Monoclinic AgBeN from first principles

AgBeN was built from LiBeN (P21/c) by replacing Li by Ag.

We optimised the atoms and lattice with plane-wave PBEsol, keeping the symmetry. We then ran the hybrid HSEsol on the result. For comparison we relaxed it with the machine-learned potential PET-MAD-S 1.6.

Computing times, on virtual CPUs of a shared Intel Xeon (Granite Rapids) server
Method | k-points | One run
PBEsol | 7×6×6 | 2 min on 1 CPU
HSEsol | 4×3×3 | 4.4 min on 1 CPU
PET-MAD-S 1.6 | n/a | under 1 s on 1 CPU
One run is the wall time to compute the 12-atom cell from scratch, at fixed geometry with those k-points, plus any analysis of its bands, orbitals and charges, which differs between methods.

An atom moved by 1.5 Å as the cell relaxed, so its bonds may not be those that it was built with. The cell's proportions changed by 69% as it relaxed. The HSEsol k-mesh misses a band edge, which was reached by a step of 0.09 eV along the PBEsol bands. In PBEsol, the conduction edge lies off the points of symmetry and was only roughly located, which at times puts the electron mass 10% or more off.

Property | PBEsol | HSEsol | PET-MAD-S 1.6
Band gap (eV) | 1.10 | 1.97 | n/a
Formation energy (eV/atom) | −0.196 | n/a | −0.251
Volume per atom (Å³) | 11.46 | n/a | 11.56
Bulk modulus (GPa) | 117 | n/a | 104
Harmonic-mean electron mass (m_e) | 0.414 | n/a | n/a

In PBEsol the gap is indirect; the valence edge is mainly N p and Ag d. r2SCAN+D4 in a DFT program has no result, as its dispersion term jumps near this geometry.

At 0 K, PBEsol finds no imaginary vibration at the zone centre.

The crystal is monoclinic (P21/c). Its primitive cell in POSCAR format:
AgBeN
1.0
4.6669 0 1.2524
0 5.1961 0
-2.2212 0 5.0736
Ag Be N
4 4 4
Direct
0.5311 0.3515 0.2124
0.4689 0.8515 0.2876
0.4689 0.6485 0.7876
0.5311 0.1485 0.7124
0.055 0.3499 0.3806
0.945 0.8499 0.1194
0.945 0.6501 0.6194
0.055 0.1501 0.8806
0.1347 0.1297 0.1862
0.8653 0.6297 0.3138
0.8653 0.8703 0.8138
0.1347 0.3703 0.6862